Relaxed structures: MgLu2O4

Hydrostatic pressure was applied to MgLu2O4. The atoms and the lattice relaxed at each pressure.

MgLu2O4 (I4/mmm), at 1.5 GPa, relaxed in LDA (VASP):
{"group": "I4/mmm", "cell": {"a": 3.656, "c": 11.266}, "sites": [["Lu", "4e", 0, 0, 0.3653], ["Mg", "2a", 0, 0, 0], ["O", "4c", 0, 0.5, 0], ["O", "4e", 0, 0, 0.1823]]}

MgLu2O4 (I4/mmm), at 3 GPa, relaxed in LDA (VASP):
{"group": "I4/mmm", "cell": {"a": 3.645, "c": 11.245}, "sites": [["Lu", "4e", 0, 0, 0.3653], ["Mg", "2a", 0, 0, 0], ["O", "4c", 0, 0.5, 0], ["O", "4e", 0, 0, 0.1822]]}

MgLu2O4 (I4/mmm), at 4.5 GPa, relaxed in LDA (VASP):
{"group": "I4/mmm", "cell": {"a": 3.635, "c": 11.226}, "sites": [["Lu", "4e", 0, 0, 0.3653], ["Mg", "2a", 0, 0, 0], ["O", "4c", 0, 0.5, 0], ["O", "4e", 0, 0, 0.182]]}

MgLu2O4 (I4/mmm), at 6 GPa, relaxed in LDA (VASP):
{"group": "I4/mmm", "cell": {"a": 3.625, "c": 11.207}, "sites": [["Lu", "4e", 0, 0, 0.3653], ["Mg", "2a", 0, 0, 0], ["O", "4c", 0, 0.5, 0], ["O", "4e", 0, 0, 0.1819]]}
